Relaxed structures from a DFT study of interstitial Li in Si2CN4 (Aea2)

They can include metastable forms and reference structures, such as a clean host or a free molecule. Learned potentials proposed many of the starting structures, and made any amorphous part.

A periodic cell (C12LiN48Si24, charge +1), relaxed in r2SCAN:
85
Lattice="10.9346 0 0 5.4673 -6.963 -7.2743 5.4673 6.963 -7.2743" pbc="T T T"
C 10.962 0.018 -14.275
C 16.385 0.029 -14.344
N 13.778 -1.102 -11.857
C 19.086 -0.048 -11.886
C 13.699 0.103 -11.897
N 18.931 1.148 -11.902
N 13.621 1.304 -11.876
N 19.232 -1.245 -11.809
Si 7.656 -4.195 -9.711
Si 13.151 -4.104 -9.727
Si 10.394 -2.836 -9.724
Si 15.882 -2.801 -9.701
Si 11.471 2.813 -9.717
Si 16.916 2.812 -9.693
Si 8.72 4.095 -9.705
Si 14.203 4.172 -9.677
N 10.765 -1.21 -9.474
C 10.945 -0.017 -9.507
N 11.123 1.176 -9.481
N 16.268 -1.192 -9.392
C 16.37 0.009 -9.437
N 16.468 1.21 -9.411
N 11.634 -3.8 -8.982
N 17.079 -3.808 -8.965
N 8.885 -3.216 -8.976
N 14.361 -3.17 -8.958
N 12.987 3.173 -8.963
N 10.246 3.775 -8.964
N 15.731 3.836 -8.956
N 7.525 3.089 -8.95
Si 5.998 -4.124 -7.275
Si 11.46 -4.124 -7.293
Si 8.741 -2.805 -7.318
Si 14.187 -2.816 -7.279
Si 7.675 2.831 -7.259
Si 13.129 2.82 -7.281
Si 10.402 4.174 -7.301
Si 15.865 4.173 -7.272
N 8.406 -1.131 -7.185
N 5.688 -5.754 -6.969
N 11.065 -5.738 -7.032
N 13.801 -1.195 -7.029
C 8.243 0.043 -7.025
C 13.63 -0.002 -7.04
N 13.446 1.189 -6.982
N 5.303 5.791 -6.97
N 10.767 5.798 -7.049
N 8.108 1.232 -6.751
N 12.975 -3.799 -6.537
N 7.507 -3.705 -6.534
N 15.704 -3.161 -6.534
N 10.254 -3.128 -6.542
N 6.145 3.178 -6.547
N 11.61 3.202 -6.543
N 8.88 3.848 -6.54
N 14.347 3.789 -6.538
Si 13.129 -4.178 -4.863
Si 7.692 -4.053 -4.86
Si 4.918 -2.822 -4.854
Si 10.429 -2.8 -4.857
Si 5.991 2.828 -4.878
Si 11.424 2.85 -4.874
Si 14.169 4.111 -4.859
Si 8.725 4.264 -4.874
C 10.888 0.038 -4.666
N 10.785 1.258 -4.652
N 5.219 -1.172 -4.592
N 10.878 -1.161 -4.621
C 5.485 0.001 -4.618
N 5.798 1.171 -4.583
Li 8.602 1.363 -4.633
N 7.539 3.203 -4.151
N 6.168 -3.756 -4.111
N 11.616 -3.796 -4.102
N 3.416 -3.22 -4.106
N 8.891 -3.047 -4.104
N 12.959 3.097 -4.124
N 4.761 3.752 -4.118
N 10.236 3.862 -4.12
N 8.154 1.209 -2.486
N 2.826 -1.256 -2.154
C 2.687 -0.059 -2.192
C 8.244 0.02 -2.24
N 2.536 1.138 -2.173
N 8.357 -1.16 -2.041

A periodic cell (C12LiN48Si24, charge -1), relaxed in r2SCAN:
85
Lattice="10.9346 0 0 5.4673 -6.963 -7.2743 5.4673 6.963 -7.2743" pbc="T T T"
C 16.481 -0.026 -14.386
C 10.992 0.003 -14.261
C 19.029 -0.043 -11.882
C 13.696 0.089 -11.907
N 18.85 1.152 -11.892
N 13.57 1.284 -11.943
N 19.199 -1.241 -11.823
N 13.818 -1.11 -11.811
Si 7.648 -4.188 -9.708
Si 13.146 -4.076 -9.716
Si 10.373 -2.827 -9.719
Si 15.887 -2.793 -9.708
Si 11.486 2.83 -9.704
Si 16.935 2.836 -9.704
Si 8.703 4.074 -9.675
Si 14.232 4.183 -9.688
N 10.79 -1.198 -9.522
C 10.96 -0.005 -9.515
C 16.36 0.023 -9.485
N 11.15 1.187 -9.471
N 16.427 1.226 -9.539
N 16.265 -1.177 -9.387
N 11.628 -3.776 -8.975
N 17.071 -3.804 -8.954
N 8.865 -3.175 -8.971
N 13.001 3.21 -8.96
N 10.247 3.775 -8.958
N 14.36 -3.144 -8.946
N 7.537 3.04 -8.919
N 15.745 3.833 -8.933
Si 11.491 -4.166 -7.296
Si 6.018 -4.114 -7.264
Si 14.201 -2.792 -7.265
Si 8.77 -2.71 -7.276
Si 13.13 2.85 -7.279
Si 10.382 4.146 -7.281
N 11.341 -5.834 -7.158
Si 7.734 2.65 -7.2
Si 15.905 4.142 -7.247
N 5.686 -5.762 -6.978
N 13.84 -1.167 -7.012
N 8.572 -1.091 -7.015
C 13.664 0.025 -7.04
N 13.499 1.219 -7.019
N 10.717 5.776 -7.019
N 5.366 5.768 -6.931
N 8.241 1.191 -6.605
N 12.992 -3.767 -6.528
N 7.506 -3.669 -6.53
N 10.236 -3.322 -6.544
N 15.708 -3.173 -6.518
N 6.155 3.108 -6.528
N 11.627 3.218 -6.547
N 14.361 3.8 -6.526
N 8.852 3.872 -6.549
C 8.877 0.027 -6.436
C 10.163 0.049 -5.331
Si 7.699 -4.044 -4.867
Si 10.407 -2.697 -4.93
N 10.684 -1.062 -4.899
N 10.507 1.269 -4.926
Si 11.323 2.701 -4.905
Si 5.987 2.817 -4.854
Si 8.741 4.249 -4.88
Si 13.1 -4.144 -4.848
Si 4.916 -2.826 -4.838
Si 14.121 4.09 -4.844
N 5.204 -1.174 -4.573
C 5.481 -0.003 -4.573
Li 8.533 1.426 -4.606
N 5.779 1.169 -4.493
N 6.173 -3.748 -4.101
N 11.621 -3.677 -4.091
N 3.426 -3.245 -4.083
N 8.903 -3.092 -4.09
N 12.915 3.05 -4.133
N 7.522 3.238 -4.128
N 4.734 3.743 -4.115
N 10.24 3.848 -4.107
N 8.151 1.24 -2.426
N 2.801 -1.262 -2.163
C 2.676 -0.06 -2.176
C 8.264 0.044 -2.233
N 8.384 -1.141 -2.063
N 2.557 1.143 -2.119

A periodic cell (C12LiN48Si24, charge -3), relaxed in r2SCAN:
85
Lattice="10.9346 0 0 5.4673 -6.963 -7.2743 5.4673 6.963 -7.2743" pbc="T T T"
C 16.309 0.042 -14.381
C 10.894 0.061 -14.287
N 19.334 -1.204 -11.944
N 13.953 -1.121 -11.933
C 19.11 -0.023 -11.899
C 13.767 0.075 -11.942
N 13.588 1.272 -11.907
N 18.886 1.159 -11.812
Si 7.646 -4.14 -9.698
Si 13.155 -4.051 -9.685
Si 10.385 -2.837 -9.716
Si 15.848 -2.8 -9.713
Si 11.493 2.819 -9.721
Si 16.928 2.83 -9.702
Si 8.704 4.089 -9.697
Si 14.216 4.174 -9.7
N 16.276 -1.172 -9.59
N 10.829 -1.212 -9.521
C 10.956 -0.014 -9.529
C 16.369 0.027 -9.521
N 11.104 1.184 -9.524
N 16.435 1.229 -9.441
N 11.616 -3.794 -8.957
N 8.889 -3.211 -8.968
N 13.012 3.155 -8.961
N 10.248 3.766 -8.978
N 15.738 3.852 -8.954
N 17.058 -3.766 -8.942
N 14.323 -3.045 -8.909
N 7.511 3.118 -8.941
N 8.301 -1.026 -7.382
Si 11.44 -4.116 -7.269
Si 8.698 -2.628 -7.319
Si 10.364 4.162 -7.305
Si 15.871 4.159 -7.264
Si 5.967 -4.052 -7.249
Si 14.086 -2.627 -7.186
Si 7.68 2.633 -7.223
Si 13.111 2.722 -7.245
N 10.626 5.826 -7.158
N 5.584 -5.702 -6.955
N 11.043 -5.738 -7.008
N 16.194 5.826 -7.011
N 13.3 1.134 -6.87
N 13.503 -1.183 -6.696
N 7.967 1.149 -6.67
N 10.215 -3.157 -6.564
N 8.864 3.798 -6.559
N 12.99 -3.874 -6.549
N 7.497 -3.696 -6.541
N 15.677 -3.066 -6.519
N 6.154 3.214 -6.527
N 11.633 3.338 -6.544
N 14.359 3.741 -6.539
C 8.323 -0.112 -6.395
C 12.952 -0.031 -6.375
C 11.729 -0.035 -5.272
Si 13.112 -4.165 -4.862
Si 7.733 -4.037 -4.882
Si 10.523 -2.675 -4.929
N 11.165 -1.159 -4.874
Si 6.027 2.829 -4.868
Si 11.486 2.757 -4.92
Si 14.199 4.109 -4.868
Si 8.756 4.159 -4.889
Si 4.92 -2.777 -4.836
N 11.237 1.118 -4.814
Li 9.522 0.14 -4.733
C 5.464 0.027 -4.552
N 5.215 -1.153 -4.474
N 5.662 1.214 -4.505
N 11.613 -3.779 -4.104
N 6.193 -3.731 -4.116
N 3.427 -3.24 -4.096
N 8.949 -3.046 -4.122
N 12.966 3.201 -4.093
N 7.501 3.287 -4.081
N 10.232 3.703 -4.101
N 4.778 3.768 -4.116
N 2.856 -1.227 -2.19
C 2.674 -0.033 -2.214
C 8.228 0.057 -2.192
N 2.49 1.162 -2.174
N 8.151 1.264 -2.241
N 8.33 -1.148 -2.113

A periodic cell (C12LiN48Si24, charge -3, atomic moments summing to 1.1 μB), relaxed in r2SCAN:
85
Lattice="10.9346 0 0 5.4673 -6.963 -7.2743 5.4673 6.963 -7.2743" pbc="T T T"
C 16.287 0.05 -14.398
C 10.918 0.051 -14.286
N 19.355 -1.201 -11.932
N 13.931 -1.121 -11.922
C 19.125 -0.021 -11.89
C 13.757 0.076 -11.93
N 13.587 1.274 -11.893
N 18.897 1.159 -11.79
Si 7.634 -4.157 -9.715
Si 13.171 -4.048 -9.68
Si 10.388 -2.846 -9.71
Si 15.855 -2.801 -9.704
Si 11.508 2.817 -9.71
Si 16.926 2.828 -9.708
Si 8.718 4.091 -9.703
Si 14.215 4.171 -9.698
N 16.314 -1.177 -9.554
N 10.778 -1.211 -9.499
C 10.94 -0.016 -9.517
C 16.391 0.023 -9.493
N 11.098 1.181 -9.523
N 16.465 1.225 -9.407
N 11.627 -3.795 -8.962
N 8.893 -3.246 -8.966
N 13.024 3.147 -8.957
N 10.252 3.761 -8.976
N 15.743 3.848 -8.955
N 17.063 -3.773 -8.933
N 14.331 -3.039 -8.911
N 7.52 3.113 -8.939
N 8.307 -1.112 -7.37
Si 11.462 -4.122 -7.271
Si 8.724 -2.732 -7.313
Si 10.384 4.171 -7.306
Si 15.872 4.158 -7.267
Si 5.958 -4.06 -7.245
Si 14.058 -2.591 -7.177
Si 7.685 2.722 -7.237
Si 13.119 2.692 -7.223
N 10.575 5.841 -7.183
N 11.035 -5.735 -7.018
N 5.296 5.815 -7.011
N 5.604 -5.712 -6.949
N 13.31 1.148 -6.783
N 13.435 -1.202 -6.669
N 8.012 1.178 -6.746
N 13.006 -3.903 -6.552
N 10.225 -3.176 -6.562
C 8.277 -0.064 -6.631
N 7.498 -3.71 -6.529
N 15.675 -3.069 -6.525
N 6.166 3.204 -6.523
N 11.655 3.389 -6.539
N 8.876 3.801 -6.546
N 14.372 3.758 -6.546
C 12.855 -0.033 -6.299
C 11.715 -0.016 -5.313
Si 13.112 -4.172 -4.865
Si 7.727 -4.04 -4.861
Si 10.528 -2.647 -4.919
Si 6.022 2.835 -4.854
Si 11.485 2.76 -4.927
Si 14.198 4.11 -4.877
Si 8.769 4.17 -4.87
Si 4.914 -2.788 -4.845
N 11.059 -1.122 -4.838
Li 9.534 0.196 -4.793
N 11.17 1.159 -4.842
C 5.466 0.022 -4.556
N 5.239 -1.161 -4.483
N 5.704 1.204 -4.527
N 11.612 -3.792 -4.105
N 6.186 -3.736 -4.11
N 3.429 -3.249 -4.094
N 8.942 -3.036 -4.126
N 12.97 3.218 -4.092
N 7.512 3.272 -4.089
N 10.242 3.736 -4.096
N 4.78 3.767 -4.112
N 2.839 -1.24 -2.195
C 2.66 -0.045 -2.232
C 8.239 0.057 -2.184
N 2.485 1.149 -2.191
N 8.157 1.263 -2.244
N 8.335 -1.148 -2.107

A periodic cell (C12LiN48Si24, charge -2, atomic moments summing to 0.6 μB), relaxed in r2SCAN:
85
Lattice="10.9346 0 0 5.4673 -6.963 -7.2743 5.4673 6.963 -7.2743" pbc="T T T"
C 16.308 0.046 -14.382
C 10.897 0.05 -14.272
N 19.316 -1.21 -11.935
N 13.95 -1.116 -11.912
C 19.1 -0.027 -11.898
C 13.769 0.08 -11.923
N 13.597 1.277 -11.886
N 18.881 1.156 -11.807
Si 7.638 -4.163 -9.701
Si 13.165 -4.048 -9.685
Si 10.387 -2.839 -9.709
Si 15.858 -2.8 -9.704
Si 11.5 2.817 -9.715
Si 16.926 2.829 -9.701
Si 8.716 4.087 -9.699
Si 14.216 4.176 -9.698
N 16.311 -1.178 -9.567
N 10.781 -1.207 -9.489
C 10.939 -0.012 -9.514
C 16.388 0.023 -9.509
N 11.098 1.185 -9.513
N 16.459 1.225 -9.427
N 11.625 -3.793 -8.96
N 8.89 -3.239 -8.967
N 13.02 3.151 -8.957
N 10.252 3.766 -8.975
N 15.741 3.852 -8.953
N 17.059 -3.779 -8.935
N 14.328 -3.037 -8.909
N 7.522 3.103 -8.936
N 8.3 -1.107 -7.362
Si 11.456 -4.125 -7.274
Si 8.712 -2.728 -7.316
Si 10.379 4.174 -7.308
Si 15.872 4.157 -7.262
Si 5.957 -4.069 -7.245
Si 14.086 -2.624 -7.184
Si 7.687 2.721 -7.232
Si 13.116 2.718 -7.241
N 10.618 5.832 -7.162
N 11.043 -5.736 -7.005
N 5.269 5.814 -6.996
N 5.583 -5.713 -6.941
N 13.293 1.128 -6.86
N 13.48 -1.193 -6.67
N 8.036 1.185 -6.711
N 12.997 -3.878 -6.55
N 10.22 -3.171 -6.564
C 8.296 -0.062 -6.62
N 7.495 -3.713 -6.531
N 15.679 -3.065 -6.52
N 6.165 3.201 -6.522
N 11.641 3.351 -6.544
N 14.37 3.732 -6.536
N 8.875 3.81 -6.546
C 12.935 -0.035 -6.37
C 11.683 -0.02 -5.29
Si 13.118 -4.169 -4.864
Si 7.728 -4.046 -4.864
Si 10.52 -2.678 -4.926
N 11.063 -1.123 -4.904
Si 6.019 2.84 -4.851
Si 11.49 2.776 -4.922
Si 14.194 4.109 -4.868
Si 8.764 4.178 -4.871
Si 4.922 -2.785 -4.835
Li 9.486 0.238 -4.771
N 11.203 1.14 -4.841
C 5.464 0.027 -4.55
N 5.234 -1.156 -4.481
N 5.695 1.21 -4.521
N 11.623 -3.761 -4.097
N 6.191 -3.734 -4.11
N 3.431 -3.245 -4.095
N 8.943 -3.031 -4.129
N 12.971 3.189 -4.091
N 7.51 3.279 -4.089
N 10.24 3.718 -4.096
N 4.776 3.775 -4.111
N 8.165 1.267 -2.255
N 2.829 -1.245 -2.189
C 2.658 -0.05 -2.214
C 8.24 0.06 -2.189
N 2.482 1.145 -2.177
N 8.338 -1.145 -2.118

A periodic cell (C12LiN48Si24, atomic moments summing to 0.5 μB), relaxed in r2SCAN:
85
Lattice="10.9346 0 0 5.4673 -6.963 -7.2743 5.4673 6.963 -7.2743" pbc="T T T"
C 10.937 0.029 -14.291
C 16.413 0.011 -14.345
C 19.091 -0.048 -11.876
C 13.678 0.089 -11.891
N 18.908 1.144 -11.878
N 13.559 1.286 -11.896
N 19.268 -1.241 -11.82
N 13.794 -1.112 -11.82
Si 7.673 -4.158 -9.688
Si 13.146 -4.117 -9.729
Si 10.398 -2.835 -9.716
Si 15.874 -2.79 -9.693
Si 11.468 2.815 -9.724
Si 16.922 2.825 -9.694
Si 8.721 4.105 -9.704
Si 14.198 4.156 -9.685
N 10.838 -1.219 -9.495
C 10.969 -0.02 -9.525
N 11.125 1.176 -9.517
N 16.226 -1.176 -9.371
C 16.355 0.022 -9.435
N 16.451 1.223 -9.446
N 11.627 -3.818 -8.974
N 17.08 -3.791 -8.966
N 8.885 -3.159 -8.963
N 14.352 -3.176 -8.955
N 7.515 3.129 -8.954
N 12.984 3.162 -8.959
N 10.246 3.768 -8.961
N 15.723 3.837 -8.957
Si 6.01 -4.109 -7.277
Si 11.447 -4.134 -7.282
Si 14.183 -2.828 -7.275
Si 8.724 -2.685 -7.286
C 8.213 0.075 -7.343
Si 7.695 2.784 -7.261
Si 13.132 2.812 -7.277
Si 10.404 4.158 -7.294
Si 15.87 4.169 -7.273
N 10.837 5.774 -7.075
N 11.059 -5.753 -7.01
N 5.66 -5.743 -6.986
N 13.759 -1.213 -7.021
C 13.623 -0.015 -7.04
N 13.475 1.181 -6.99
N 5.274 5.801 -6.988
N 8.45 -1.094 -6.895
N 8.132 1.238 -6.754
N 12.978 -3.821 -6.538
N 7.515 -3.711 -6.543
N 15.706 -3.154 -6.536
N 10.253 -3.137 -6.542
N 6.152 3.195 -6.541
N 11.611 3.175 -6.535
N 14.35 3.784 -6.531
N 8.876 3.877 -6.544
Si 13.126 -4.179 -4.857
Si 7.687 -4.052 -4.875
Si 4.912 -2.81 -4.858
Si 10.428 -2.795 -4.868
Si 6.006 2.827 -4.881
Si 11.423 2.841 -4.859
Si 8.732 4.252 -4.875
Li 8.52 1.202 -4.772
Si 14.176 4.103 -4.849
N 5.168 -1.155 -4.587
N 10.889 -1.167 -4.588
C 5.481 0.006 -4.619
C 10.895 0.032 -4.628
N 5.821 1.167 -4.578
N 10.801 1.252 -4.6
N 11.618 -3.788 -4.103
N 6.169 -3.731 -4.113
N 3.416 -3.22 -4.106
N 8.903 -3.09 -4.099
N 12.959 3.104 -4.111
N 7.547 3.198 -4.146
N 4.765 3.738 -4.112
N 10.247 3.872 -4.112
N 8.146 1.2 -2.451
N 2.875 -1.224 -2.181
C 2.719 -0.028 -2.191
C 8.223 0.005 -2.246
N 8.32 -1.182 -2.074
N 2.557 1.168 -2.145

A periodic cell (C12LiN48Si24, charge -5), relaxed in r2SCAN:
85
Lattice="10.9346 0 0 5.4673 -6.963 -7.2743 5.4673 6.963 -7.2743" pbc="T T T"
C 11.579 -0.056 -13.613
C 17.061 -0.057 -13.645
C 12.831 -0.083 -12.497
C 18.308 -0.069 -12.523
N 13.299 -1.262 -12.175
N 18.781 -1.239 -12.173
N 13.304 1.061 -12.04
N 18.747 1.076 -12.035
Si 7.67 -4.283 -9.681
Si 13.12 -4.15 -9.666
Si 10.377 -2.844 -9.677
Si 15.875 -2.822 -9.677
Si 14.233 4.107 -9.664
Si 8.741 4.246 -9.665
Si 11.46 2.855 -9.632
Si 16.965 2.875 -9.639
N 10.794 -1.202 -9.387
N 16.233 -1.168 -9.391
C 10.934 0 -9.419
C 16.382 0.032 -9.432
N 11.077 1.2 -9.371
N 16.519 1.233 -9.393
N 11.599 -3.83 -8.909
N 17.071 -3.81 -8.916
N 8.867 -3.191 -8.932
N 14.346 -3.17 -8.923
N 7.559 3.16 -8.909
N 13.009 3.162 -8.9
N 10.293 3.865 -8.885
N 15.761 3.871 -8.883
Si 8.76 -2.836 -7.26
Si 6.043 -4.255 -7.223
Si 11.494 -4.267 -7.197
Si 14.235 -2.829 -7.235
Si 7.715 2.844 -7.231
Si 13.177 2.841 -7.212
Si 10.495 4.293 -7.178
Si 15.969 4.282 -7.16
N 8.528 -1.162 -7.058
N 14.019 -1.159 -7.026
C 8.301 0.02 -7.032
C 13.793 0.023 -7.015
N 8.091 1.204 -6.952
N 13.586 1.209 -6.979
N 5.838 -5.852 -6.874
N 11.254 -5.852 -6.869
N 5.557 5.774 -6.721
N 11.006 5.774 -6.7
N 7.506 -3.658 -6.479
N 12.973 -3.669 -6.489
N 15.723 -3.266 -6.492
N 10.252 -3.243 -6.491
N 6.166 3.093 -6.502
N 11.628 3.093 -6.509
N 8.947 3.786 -6.501
N 14.41 3.805 -6.511
Si 7.633 -4.265 -4.856
Si 8.6 4.26 -4.867
Si 14.043 4.268 -4.864
Si 13.117 -4.249 -4.847
Si 4.922 -2.872 -4.814
Si 10.382 -2.861 -4.817
Si 5.944 2.828 -4.816
Si 11.417 2.843 -4.82
N 5.327 -1.218 -4.659
N 10.612 -1.178 -4.627
C 5.391 -0.011 -4.583
C 10.81 0.016 -4.595
N 5.588 1.183 -4.53
N 10.933 1.217 -4.54
N 3.433 -3.277 -4.059
N 7.481 3.145 -4.058
N 12.94 3.145 -4.072
N 4.706 3.832 -4.089
N 10.177 3.85 -4.085
N 6.17 -3.762 -4.03
N 11.641 -3.717 -4.035
N 8.895 -3.309 -4.048
C 2.789 -0.007 -2.825
N 8.325 -1.215 -2.238
C 8.202 -0.016 -2.193
N 2.85 -1.149 -2.077
N 2.54 1.103 -2.063
N 8.076 1.183 -2.124
Li 2.41 -0.058 -0.533

A periodic cell (C12LiN48Si24, charge -4, atomic moments summing to 0.6 μB), relaxed in r2SCAN:
85
Lattice="10.9346 0 0 5.4673 -6.963 -7.2743 5.4673 6.963 -7.2743" pbc="T T T"
C 16.993 -0.06 -13.7
C 11.569 -0.048 -13.657
C 12.821 -0.089 -12.553
C 18.222 -0.104 -12.58
N 13.275 -1.271 -12.218
N 18.649 -1.298 -12.248
N 13.302 1.047 -12.075
N 18.665 1.032 -12.08
Si 7.667 -4.223 -9.654
Si 13.105 -4.155 -9.671
Si 10.369 -2.823 -9.676
Si 15.859 -2.827 -9.671
Si 14.217 4.106 -9.675
Si 8.756 4.191 -9.66
Si 11.469 2.842 -9.645
Si 16.937 2.868 -9.637
N 10.802 -1.199 -9.378
N 16.23 -1.18 -9.364
C 10.943 0.001 -9.425
C 16.385 0.021 -9.411
N 11.082 1.199 -9.389
N 16.533 1.221 -9.376
N 11.579 -3.83 -8.915
N 17.057 -3.837 -8.915
N 14.329 -3.177 -8.921
N 8.852 -3.142 -8.924
N 7.527 3.206 -8.906
N 13.001 3.159 -8.9
N 10.286 3.827 -8.882
N 15.741 3.871 -8.89
Si 6.013 -4.261 -7.207
Si 11.475 -4.243 -7.208
Si 8.746 -2.815 -7.242
Si 14.209 -2.839 -7.235
Si 7.687 2.85 -7.231
Si 13.176 2.836 -7.215
Si 10.474 4.242 -7.174
Si 15.954 4.3 -7.166
N 8.536 -1.152 -6.98
N 13.923 -1.181 -7.009
C 8.286 0.025 -7.028
C 13.732 0.008 -7.012
N 8.051 1.204 -7.02
N 13.55 1.197 -6.963
N 11.157 -5.853 -6.937
N 5.762 -5.831 -6.836
N 10.868 5.818 -6.826
N 5.519 5.793 -6.748
N 7.494 -3.665 -6.493
N 12.961 -3.713 -6.494
N 10.243 -3.235 -6.487
N 15.709 -3.232 -6.494
N 6.148 3.103 -6.501
N 11.635 3.115 -6.49
N 8.937 3.758 -6.498
N 14.405 3.79 -6.509
Si 7.622 -4.283 -4.873
Si 13.091 -4.287 -4.851
Si 8.582 4.264 -4.871
Si 14.025 4.261 -4.872
Si 4.903 -2.877 -4.815
Si 10.372 -2.874 -4.809
Si 5.926 2.848 -4.82
Si 11.404 2.84 -4.805
N 5.212 -1.2 -4.61
N 10.64 -1.196 -4.589
C 5.373 -0.001 -4.588
C 10.811 0.002 -4.585
N 5.537 1.197 -4.522
N 10.947 1.203 -4.544
N 3.41 -3.302 -4.052
N 8.881 -3.319 -4.057
N 7.465 3.144 -4.062
N 12.94 3.116 -4.057
N 4.689 3.85 -4.086
N 10.17 3.854 -4.083
N 6.161 -3.754 -4.04
N 11.63 -3.742 -4.035
C 2.649 0 -2.515
N 8.289 -1.22 -2.266
C 8.17 -0.021 -2.202
N 3.041 -1.139 -2.054
N 8.033 1.176 -2.115
N 2.711 1.177 -1.957
Li 4.064 0.149 -0.584

A periodic cell (C12LiN48Si24, charge +1), relaxed in r2SCAN:
85
Lattice="10.9346 0 0 5.4673 -6.963 -7.2743 5.4673 6.963 -7.2743" pbc="T T T"
C 10.94 -0.122 -14.301
C 16.327 0.065 -14.284
N 19.286 -1.18 -11.921
C 19.123 0.015 -11.946
N 18.958 1.212 -11.918
N 13.705 -1.221 -11.82
C 13.61 -0.019 -11.832
N 13.51 1.182 -11.773
Si 7.651 -4.177 -9.715
Si 13.105 -4.176 -9.681
Si 10.367 -2.814 -9.697
Si 15.86 -2.848 -9.672
Si 11.426 2.818 -9.683
Si 16.922 2.783 -9.735
Si 8.696 4.126 -9.697
Si 14.183 4.122 -9.684
N 16.568 1.112 -9.607
N 10.701 -1.185 -9.407
C 16.425 -0.066 -9.447
C 10.861 0.011 -9.443
N 11.009 1.207 -9.412
N 16.308 -1.257 -9.169
N 17.06 -3.869 -8.951
N 8.851 -3.197 -8.952
N 14.327 -3.188 -8.958
N 7.498 3.113 -8.954
N 11.591 -3.774 -8.948
N 12.948 3.166 -8.946
N 15.689 3.679 -8.944
N 10.221 3.818 -8.949
Si 5.983 -4.283 -7.282
Si 11.417 -4.093 -7.268
Si 8.661 -2.852 -7.28
Si 14.192 -2.819 -7.289
Si 7.676 2.781 -7.269
Si 13.08 2.814 -7.269
Si 15.868 4.033 -7.271
Si 10.36 4.197 -7.271
N 7.991 -1.272 -7.052
C 8.118 -0.054 -7.069
N 5.563 -5.88 -6.986
Li 5.791 -1.354 -7.045
N 14.076 -1.146 -7.014
C 13.682 0.002 -7.037
N 8.137 1.146 -7.03
N 13.338 1.154 -7.003
N 5.382 5.641 -7.005
N 10.673 5.836 -7.018
N 11.04 -5.705 -6.939
N 15.728 -3.231 -6.559
N 7.492 -3.882 -6.523
N 12.938 -3.707 -6.529
N 10.2 -3.089 -6.536
N 6.135 3.03 -6.519
N 11.59 3.246 -6.518
N 14.348 3.717 -6.521
N 8.855 3.781 -6.511
Si 13.109 -4.123 -4.868
Si 4.925 -2.865 -4.863
N 5.399 -1.216 -4.894
Si 14.186 4.145 -4.859
Si 7.657 -4.174 -4.828
Si 10.366 -2.769 -4.846
Si 5.98 2.781 -4.816
Si 11.434 2.866 -4.847
Si 8.694 4.142 -4.829
C 5.479 -0.025 -4.652
N 10.73 -1.144 -4.573
C 10.874 0.054 -4.604
N 11.009 1.252 -4.579
N 5.58 1.157 -4.456
N 6.135 -3.796 -4.088
N 11.598 -3.749 -4.116
N 3.408 -3.166 -4.11
N 8.856 -3.163 -4.099
N 7.509 3.119 -4.093
N 12.958 3.195 -4.102
N 4.768 3.782 -4.103
N 10.237 3.862 -4.088
N 2.785 -1.234 -2.157
C 2.688 -0.032 -2.204
N 2.59 1.169 -2.195
N 8.407 -1.211 -2.096
C 8.2 -0.022 -2.127
N 7.995 1.167 -2.095

A periodic cell (C12LiN48Si24, charge +1), relaxed in r2SCAN:
85
Lattice="10.9346 0 0 5.4673 -6.963 -7.2743 5.4673 6.963 -7.2743" pbc="T T T"
C 10.947 0.01 -14.264
C 16.376 0.016 -14.339
C 19.085 -0.075 -11.867
C 13.683 0.108 -11.888
N 18.887 1.115 -11.881
N 13.588 1.308 -11.871
N 19.279 -1.265 -11.791
N 13.777 -1.096 -11.842
Si 7.649 -4.204 -9.705
Si 13.146 -4.107 -9.716
Si 10.39 -2.86 -9.73
Si 15.871 -2.8 -9.683
Si 11.46 2.805 -9.718
Si 16.901 2.812 -9.687
Si 8.711 4.086 -9.703
Si 14.186 4.167 -9.675
C 10.94 -0.033 -9.55
N 10.779 -1.23 -9.536
N 11.101 1.163 -9.515
C 16.358 0.007 -9.415
N 16.465 1.208 -9.406
N 16.245 -1.192 -9.35
N 11.626 -3.811 -8.969
N 17.075 -3.809 -8.958
N 8.879 -3.217 -8.974
N 12.979 3.155 -8.961
N 10.235 3.76 -8.96
N 15.713 3.833 -8.952
N 14.35 -3.175 -8.943
N 7.508 3.098 -8.948
Si 5.99 -4.128 -7.269
Si 11.443 -4.142 -7.281
Si 8.732 -2.795 -7.318
Si 14.172 -2.829 -7.265
Si 7.678 2.846 -7.261
Si 13.118 2.803 -7.277
Si 10.4 4.163 -7.298
Si 15.856 4.162 -7.268
N 8.393 -1.121 -7.202
N 10.818 5.777 -7.056
N 5.681 -5.763 -6.96
N 10.999 -5.745 -7.018
N 13.736 -1.219 -7.014
C 13.6 -0.022 -7.029
C 8.252 0.058 -7.046
N 13.453 1.175 -6.975
N 5.282 5.783 -6.957
N 8.136 1.249 -6.777
N 12.966 -3.832 -6.534
N 7.5 -3.698 -6.532
N 15.694 -3.169 -6.528
N 10.246 -3.122 -6.541
N 6.143 3.172 -6.54
N 11.597 3.177 -6.537
N 14.339 3.774 -6.534
N 8.872 3.873 -6.533
Si 13.112 -4.205 -4.856
Si 7.679 -4.044 -4.857
Si 4.893 -2.827 -4.851
Si 10.426 -2.792 -4.854
Si 6.006 2.798 -4.875
Si 11.4 2.842 -4.864
Si 14.162 4.078 -4.853
Si 8.725 4.268 -4.861
N 5.124 -1.157 -4.585
N 10.887 -1.157 -4.61
C 5.514 -0.021 -4.628
C 10.86 0.043 -4.648
N 5.964 1.11 -4.617
Li 8.45 1.283 -4.626
N 10.731 1.261 -4.63
N 11.603 -3.8 -4.097
N 6.158 -3.735 -4.106
N 3.401 -3.247 -4.101
N 8.884 -3.046 -4.104
N 12.94 3.082 -4.118
N 7.535 3.213 -4.138
N 4.747 3.676 -4.114
N 10.24 3.882 -4.106
N 8.142 1.205 -2.451
N 2.827 -1.262 -2.162
C 2.686 -0.065 -2.192
C 8.225 0.013 -2.218
N 2.537 1.132 -2.165
N 8.327 -1.17 -2.028
